Monoclinic LiNaCo2O4 from first principles

This crystal was derived from LiAgCo2O4 (C2/m; itself made from LiCoO2 by substitution) by replacing Ag by Na.

How was it computed?
PBEsol: plane-wave DFT (VASP), gave the structure

Computing times, on virtual CPUs of a shared server
Method | k-points | One run
PBEsol (VASP) | 14×14×8 | 2.3 min on 8 CPUs
One run is the wall time to compute the 8-atom cell from scratch, at fixed geometry with those k-points, plus any analysis of its bands, orbitals and charges, which differs between methods.

The properties listed below are for a state with no moment on Co.

Where are the atoms?
The crystal is monoclinic (C2/m). Its primitive cell in POSCAR format:
LiNaCo2O4
1.0
4.9543 -1.4276 0.0341
4.9543 1.4276 0.0341
-0.8458 0 4.8841
Li O Co Na
1 4 2 1
Direct
0 0 0
0.3526 0.3526 0.1069
0.1527 0.1527 0.3752
0.8473 0.8473 0.6248
0.6474 0.6474 0.8931
0.7525 0.7525 0.2493
0.2475 0.2475 0.7507
0.5 0.5 0.5

Na has 6 O at 2.24 Å; Li has 6 O at 2.17 to 2.20 Å; Co has 6 O at 1.90 to 1.94 Å.

What does the calculation predict?
Band gap (eV): PBEsol gives 0.86
Formation energy (eV/atom): PBEsol gives −1.473
Volume per atom (Å³): PBEsol gives 8.65

In PBEsol the gap is indirect; the valence edge is mainly Co d and O p; the conduction edge is mainly Co d. Local-orbital RPBE in the program SIESTA disagrees on the volume per atom, giving 9.35 Å³. The machine-learned potential MACE-MPA-0 has no result, as it relaxes the parent to another structure.